Relaxed structures: RuIr3

Films of RuIr3 were cut with (0001), (10-10) or (10-11) faces. Each has the bulk's composition, and bare surfaces. Indices refer to the conventional cell of the ordered crystal (P63/mmc). On the hexagonal axes of the simpler crystal in which Ru and Ir aren't told apart, (0001) is of the type {0001}, (10-10) is of the type {10-10} and (10-11) is of the type {10-12}. The in-plane lattice was held at the bulk's, and all atoms relaxed.

RuIr3 (P63/mmc), relaxed in r2SCAN+SOC:
{"group": "P6_3/mmc", "cell": {"a": 5.452, "c": 4.371}, "sites": [["Ir", "6h", 0.1673, 0.3346, 0.25], ["Ru", "2d", "1/3", "2/3", 0.75]]}

The (0001) surface of RuIr3 (P63/mmc), 10.9 Å film, relaxed in r2SCAN:
20
Lattice="5.4517 0 0 -2.7259 4.7213 0 0 0 21.7051" pbc="T T F"
Ir 0 1.595 6.544
Ir -1.344 3.924 6.544
Ir 1.344 3.924 6.544
Ru 2.726 1.574 6.55
Ir 1.361 0.786 8.684
Ir 4.09 0.786 8.684
Ru 0 3.148 8.674
Ir 2.726 3.149 8.684
Ir 0 1.583 10.853
Ru 2.726 1.574 10.853
Ir -1.355 3.93 10.853
Ir 1.355 3.93 10.853
Ir 1.361 0.786 13.021
Ir 4.09 0.786 13.021
Ru 0 3.148 13.032
Ir 2.726 3.149 13.021
Ir 0 1.595 15.161
Ru 2.726 1.574 15.155
Ir -1.344 3.924 15.161
Ir 1.344 3.924 15.161

The (0001) surface of RuIr3 (P63/mmc), 10.9 Å film, relaxed in PBEsol:
20
Lattice="5.4304 0 0 -2.7152 4.7029 0 0 0 21.7051" pbc="T T F"
Ir 0 1.587 6.555
Ru 2.715 1.568 6.563
Ir -1.341 3.909 6.555
Ir 1.341 3.909 6.555
Ir 1.357 0.784 8.691
Ir 4.073 0.784 8.691
Ru 0 3.135 8.681
Ir 2.715 3.136 8.691
Ir 0 1.577 10.853
Ru 2.715 1.568 10.853
Ir -1.349 3.914 10.853
Ir 1.349 3.914 10.853
Ir 1.357 0.784 13.014
Ir 4.073 0.784 13.014
Ru 0 3.135 13.025
Ir 2.715 3.136 13.014
Ir 0 1.587 15.15
Ru 2.715 1.568 15.142
Ir -1.341 3.909 15.15
Ir 1.341 3.909 15.15

The (10-10) surface of RuIr3 (P63/mmc), 9.4 Å film, relaxed in r2SCAN:
16
Lattice="5.4517 0 0 0 4.3661 0 0 0 20.8321" pbc="T T F"
Ir 1.387 1.092 6.643
Ir 4.064 1.092 6.643
Ir 0 3.275 7.206
Ru 2.726 3.275 7.214
Ru 0 1.092 8.853
Ir 2.726 1.092 8.909
Ir 1.342 3.275 9.613
Ir 4.11 3.275 9.613
Ir 1.342 1.092 11.219
Ir 4.11 1.092 11.219
Ir 2.726 3.275 11.923
Ru 0 3.275 11.979
Ir 0 1.092 13.626
Ru 2.726 1.092 13.618
Ir 1.387 3.275 14.189
Ir 4.064 3.275 14.189

The (10-10) surface of RuIr3 (P63/mmc), 9.4 Å film, relaxed in PBEsol:
16
Lattice="5.4304 0 0 0 4.3512 0 0 0 20.8321" pbc="T T F"
Ir 1.376 1.088 6.654
Ir 4.054 1.088 6.654
Ir 0 3.263 7.221
Ru 2.715 3.263 7.228
Ru 0 1.088 8.864
Ir 2.715 1.088 8.909
Ir 1.34 3.263 9.616
Ir 4.09 3.263 9.616
Ir 1.34 1.088 11.217
Ir 4.09 1.088 11.217
Ir 2.715 3.263 11.923
Ru 0 3.263 11.968
Ir 0 1.088 13.611
Ru 2.715 1.088 13.605
Ir 1.376 3.263 14.178
Ir 4.054 3.263 14.178

The (10-11) surface of RuIr3 (P63/mmc), 9.6 Å film, relaxed in r2SCAN:
24
Lattice="5.4517 0 0 -2.7259 6.4307 0 0 0 22.0501" pbc="T T F"
Ru 0 4.573 6.642
Ir 2.726 4.561 6.654
Ir 1.367 0.164 7.587
Ir 4.085 0.164 7.587
Ir 1.361 2.795 8.05
Ir 4.091 2.795 8.05
Ir 0 4.881 9.17
Ru 2.726 4.892 9.165
Ir 0 1.111 9.684
Ru 2.726 1.109 9.672
Ir 1.369 3.149 10.747
Ir 4.083 3.149 10.747
Ir -1.369 5.753 11.303
Ir 1.369 5.753 11.303
Ru 0 1.363 12.378
Ir 2.726 1.361 12.366
Ir 0 4.021 12.88
Ru 2.726 4.011 12.885
Ir -1.361 6.108 14
Ir 1.361 6.108 14
Ir 1.359 2.308 14.464
Ir 4.093 2.308 14.464
Ru 0 4.33 15.408
Ir 2.726 4.342 15.396

The (10-11) surface of RuIr3 (P63/mmc), 9.6 Å film, relaxed in PBEsol:
24
Lattice="5.4304 0 0 -2.7152 6.407 0 0 0 22.0501" pbc="T T F"
Ir 2.715 4.546 6.667
Ru 0 4.555 6.655
Ir 1.362 0.165 7.598
Ir 4.068 0.165 7.598
Ir 1.356 2.785 8.056
Ir 4.074 2.785 8.056
Ir 0 4.857 9.176
Ru 2.715 4.869 9.172
Ir 0 1.102 9.689
Ru 2.715 1.099 9.68
Ir 1.364 3.135 10.751
Ir 4.067 3.135 10.751
Ir -1.364 5.735 11.299
Ir 1.364 5.735 11.299
Ru 0 1.363 12.37
Ir 2.715 1.361 12.361
Ir 0 4.012 12.874
Ru 2.715 4.001 12.878
Ir -1.356 6.085 13.994
Ir 1.356 6.085 13.994
Ir 1.353 2.298 14.452
Ir 4.077 2.298 14.452
Ru 0 4.315 15.395
Ir 2.715 4.324 15.384

The (10-11) surface of RuIr3 (P63/mmc), 9.6 Å film, relaxed in r2SCAN+SOC:
24
Lattice="5.4524 0 0 -2.7262 6.4338 0 0 0 22.0501" pbc="T T F"
Ru 0 4.577 6.642
Ir 2.726 4.565 6.652
Ir 1.366 0.166 7.584
Ir 4.086 0.166 7.584
Ir 1.362 2.796 8.046
Ir 4.09 2.796 8.046
Ir 0 4.881 9.17
Ru 2.726 4.887 9.165
Ir 0 1.105 9.685
Ru 2.726 1.106 9.671
Ir 1.37 3.146 10.747
Ir 4.083 3.146 10.747
Ir -1.37 5.761 11.303
Ir 1.37 5.761 11.303
Ru 0 1.367 12.379
Ir 2.726 1.368 12.365
Ir 0 4.026 12.88
Ru 2.726 4.02 12.885
Ir -1.362 6.111 14.004
Ir 1.362 6.111 14.004
Ir 1.36 2.307 14.467
Ir 4.093 2.307 14.467
Ru 0 4.33 15.408
Ir 2.726 4.342 15.398
